Relaxed structures: HgZnTe2

One point defect at a time was put into HgZnTe2: Zn vacancy; Te-on-Zn antisite. The perfect cell has 28 atoms. Its lattice was held, and the atoms relaxed.

A neutral Zn vacancy in HgZnTe2 (R3m), 28-atom cell, relaxed in PBEsol (VASP):
{"group": "R3", "cell": {"a": 11.767, "c": 21.848}, "sites": [["Hg", "3a", 0, 0, 0.5022], ["Hg", "9b", 0.0402, 0.8197, 0.1678], ["Hg", "9b", 0.1386, 0.4256, 0.5073], ["Te", "3a", 0, 0, 0.1027], ["Te", "3a", 0, 0, 0.6299], ["Te", "9b", 0.0437, 0.8066, 0.2961], ["Te", "9b", 0.0463, 0.8096, 0.7866], ["Te", "9b", 0.1438, 0.4259, 0.1192], ["Te", "9b", 0.1471, 0.4343, 0.6335], ["Zn", "9b", 0.054, 0.8127, 0.6645], ["Zn", "9b", 0.1351, 0.4267, 0.9971]]}

A neutral Te-on-Zn antisite in HgZnTe2 (R3m), 28-atom cell, relaxed in PBEsol (VASP):
{"group": "R3", "cell": {"a": 11.767, "c": 21.848}, "sites": [["Hg", "3a", 0, 0, 0.5065], ["Hg", "9b", 0.0436, 0.8244, 0.1752], ["Hg", "9b", 0.137, 0.4179, 0.4928], ["Te", "3a", 0, 0, 0.1139], ["Te", "3a", 0, 0, 0.6344], ["Te", "3a", 0, 0, 0.9555], ["Te", "9b", 0.0478, 0.8086, 0.3011], ["Te", "9b", 0.0508, 0.8064, 0.791], ["Te", "9b", 0.1149, 0.3938, 0.6233], ["Te", "9b", 0.1553, 0.4264, 0.1214], ["Zn", "9b", 0.0433, 0.8095, 0.6721], ["Zn", "9b", 0.1484, 0.4349, 0.003]]}
